Relaxed structures: SnTiO4

Films of SnTiO4 with (110) faces were cut to different thicknesses. Each has the bulk's composition, and bare surfaces. Indices refer to the conventional cell of the ordered crystal (I41md). On the tetragonal axes of the simpler crystal in which Ti and Sn aren't told apart, (110) is of the type {100}. The in-plane lattice was held at the bulk's, and all atoms relaxed.

The (110) surface of SnTiO4 (I41md), 4.7 Å film, relaxed in PBE (VASP):
12
Lattice="5.6733 0 0 -2.2468 5.2095 0 0 0 17.2274" pbc="T T F"
O 5.05 0.324 6.438
O 1.038 3.132 6.46
Ti 2.296 4.054 7.409
Sn 0.727 1.397 7.481
O 2.615 2.072 8.091
O -1.446 4.65 8.34
O 1.39 4.65 8.887
O -0.222 2.072 9.136
Sn 3.564 1.397 9.746
Ti -0.541 4.054 9.818
O 2.214 0.324 10.789
O 3.874 3.132 10.767

The (110) surface of SnTiO4 (I41md), 7.1 Å film, relaxed in PBE (VASP):
18
Lattice="5.6733 0 0 -2.2468 5.2095 0 0 0 19.5973" pbc="T T F"
O 1.254 3.014 6.439
O 5.094 0.27 6.463
Ti 2.421 3.997 7.437
Sn 0.874 1.287 7.465
O 2.688 2.015 8.192
O -1.329 4.589 8.302
O 1.386 4.598 8.893
O -0.242 2.122 8.956
Sn 3.692 1.3 9.799
Ti -0.29 3.872 9.799
O 3.758 3.223 10.641
O 1.96 0.489 10.704
O 0.78 3.202 11.296
O 4.745 0.661 11.405
Sn 2.549 3.917 12.133
Ti 0.998 1.201 12.16
O 2.191 2.18 13.134
O -1.689 4.95 13.158

The (110) surface of SnTiO4 (I41md), 9.5 Å film, relaxed in PBE (VASP):
24
Lattice="5.6733 0 0 -2.2468 5.2095 0 0 0 21.9673" pbc="T T F"
O 5.081 0.28 6.425
O 1.155 3.072 6.396
Ti 2.34 4.015 7.397
Sn 0.779 1.36 7.451
O 2.623 2.051 8.137
O -1.417 4.639 8.328
O 1.337 4.625 8.849
O -0.315 2.179 8.934
Sn 3.652 1.33 9.753
Ti -0.423 4.029 9.785
O 1.997 0.478 10.676
O 3.752 3.202 10.691
O 4.875 0.597 11.277
O 0.873 3.083 11.292
Ti 0.7 1.424 12.183
Sn 2.529 3.934 12.214
O -1.439 4.783 13.034
O 2.46 2.02 13.119
O -0.294 2.034 13.639
O 1.499 4.655 13.83
Sn -0.344 3.965 14.517
Ti 3.464 1.41 14.57
O 3.957 2.885 15.542
O 2.278 0.467 15.571
